Relaxed structures: HfZrO4

In HfZrO4, every Zr atom was replaced by Ti, Nb or Sn. Each began in the structure of HfZrO4, and the atoms and the lattice relaxed within its symmetry.

HfTiO4 (R-3m), unstable to distortion according to a learned potential, relaxed in PBEsol (VASP):
{"group": "R-3m", "cell": {"a": 3.497, "c": 33.478}, "sites": [["Hf", "6c", 0, 0, 0.1223], ["O", "6c", 0, 0, 0.0575], ["O", "6c", 0, 0, 0.1885], ["O", "6c", 0, 0, 0.3132], ["O", "6c", 0, 0, 0.4335], ["Ti", "6c", 0, 0, 0.372]]}

HfSnO4 (R-3m), unstable to distortion according to a learned potential, relaxed in PBEsol (VASP):
{"group": "R-3m", "cell": {"a": 3.535, "c": 35.863}, "sites": [["Hf", "6c", 0, 0, 0.126], ["O", "6c", 0, 0, 0.064], ["O", "6c", 0, 0, 0.1867], ["O", "6c", 0, 0, 0.3123], ["O", "6c", 0, 0, 0.4387], ["Sn", "6c", 0, 0, 0.3757]]}

HfTiO4 (R-3m), held on the lattice of HfZrO4, relaxed in PBEsol (VASP):
{"group": "R-3m", "cell": {"a": 3.566, "c": 34.948}, "sites": [["Hf", "6c", 0, 0, 0.1222], ["O", "6c", 0, 0, 0.0578], ["O", "6c", 0, 0, 0.1888], ["O", "6c", 0, 0, 0.3142], ["O", "6c", 0, 0, 0.4335], ["Ti", "6c", 0, 0, 0.3717]]}
